Crystal record: Ni4SiGe3 (I4mm)

This crystal was derived from NiSi (Pmmn) by replacing 75% of the Si by Ge in an ordered pattern.

PBE: plane-wave DFT (VASP), gave the structure
MACE-MPA-0: machine-learned potential, relaxed for itself

Computing times, on virtual CPUs of a shared server
Method | k-points | One run
PBE (VASP) | 9×9×9 | 1.8 min on 4 CPUs
r2SCAN (VASP) | 9×9×9 | 8.3 min on 2 CPUs
MACE-MPA-0 | n/a | under 1 s on 1 CPU
One run is the wall time to compute the 8-atom cell from scratch, at fixed geometry with those k-points, plus any analysis of its bands, orbitals and charges, which differs between methods.

The density of states is a broadened average over interpolated bands, and can be 20% or more from the value at the Fermi level itself. The properties listed below are for a state with no moment on Ni.

The crystal is tetragonal, I4mm (No. 107), with a = 4.645 Å, c = 9.641 Å. Its sites are Ge 4b (0, 1/2, 0.082), 2a (0, 0, 0.417); Si 2a (0, 0, 0.917); Ni 4b (0, 1/2, 0.329), 2a (0, 0, 0.167), 2a (0, 0, 0.678).

Property | PBE | MACE-MPA-0
Formation energy (eV/atom) | −0.256 | −0.237
Volume per atom (Å³) | 13.00 | 12.80
Bulk modulus (GPa) | n/a | 141
Density of states at E_F (states/eV per atom) | 0.32 | n/a

It has no band gap in PBE.

At 0 K, MACE-MPA-0 finds it unstable, with imaginary vibration in a supercell of 64 atoms (down to 41i cm⁻¹).